Tetragonal Eu2CoSn2O7 from first principles

The starting structure is that of Sr2MnGe2O7 (P-421m), with Sr replaced by Eu, Mn replaced by Co, and Ge replaced by Sn.

Method
VASP relaxed the atoms and the lattice in PBE+U, with PBE PAW potentials (O, Co, Sn_d, Eu), a 520 eV cutoff, Gaussian smearing of 0.05 eV, U = 3.32 eV on Co d, U = 6 eV on Eu f and 3×3×4 k-points along the computed cell's own vectors. The spins are collinear and spin–orbit coupling is left out, so no moment has an orbital part. An atom's moment is the part within a sphere round it, so the atoms' moments needn't add up to the cell's. In a test, such moments on V to Ni lay typically 0.2 to 0.4 μB from measured ordered moments. In a test, a search of spin orders like the one below ended with antiparallel spins for three in four known antiferromagnets, and with parallel ones for seven in eight ferromagnets.

Computing times, on virtual CPUs of a shared server
Method | k-points | Work | Runs | Total CPU time
PBE+U (VASP) | 3×3×4 | 1 cell of 24 atoms, relaxed | 7 | 33 h
A total includes any relaxation, mostly from another method's geometry, and further runs for band edges, spin states, other properties or references, whose cells and meshes can differ.

A machine-learned potential finds that the relaxed structure, once disturbed, distorts and gains about 48 meV per atom or more. The PBE+U formation energy is against the pure elements, each relaxed by the same method but with no U on Co. It includes the fitted corrections of Wang et al. (2021) that the Materials Project uses: −0.687 eV for each O and −1.638 eV for each Co. In a test on known compounds, such values lay typically 0.05 eV per atom from measured enthalpies, and over 0.18 in one case of ten. It doesn't show whether the crystal is stable against other compounds.

Structure
The crystal is tetragonal, P-421m (No. 113), with a = 8.489 Å, c = 5.704 Å. These and the sites are of the conventional cell, and the computed one has 24 atoms.

Element | Site | Position | Spin moment in PBE+U (μB)
O | 2c | 0, 1/2, 0.1916 | 0.00
O | 4e | 0.6363, 0.1363, 0.3141 | −0.02
O | 8f | 0.1001, 0.1557, 0.2054 | 0.04
Co | 2a | 0, 0, 0 | 2.67
Sn | 4e | 0.1499, 0.3501, 0.0282 | 0.01
Eu | 4e | 0.3374, 0.1626, 0.4811 | 6.72

Results
Property | Method and value
Net spin moment of the 24-atom cell | PBE+U gives 33.95 μB
Formation energy | PBE+U gives −2.245 eV/atom
Volume | PBE+U gives 17.13 Å³ per atom

In PBE+U the state given has parallel spins, and no gap or one of under 0.1 eV. Its spins started with sizes of 4 μB on Co and 7 μB on Eu. The crystal was first relaxed from a start with parallel spins, and two other patterns of signs were then tried at that geometry. The first state is the one given. The nearest other had antiparallel spins that don't cancel, with a net moment of 21.94 μB for this cell, and lay within 1 meV per atom of Co or Eu of it, above or below. So small a difference leaves the true order open. The relaxation kept the symmetry of the atoms and their starting spins. Any distortions of under 0.02 Å were then averaged out.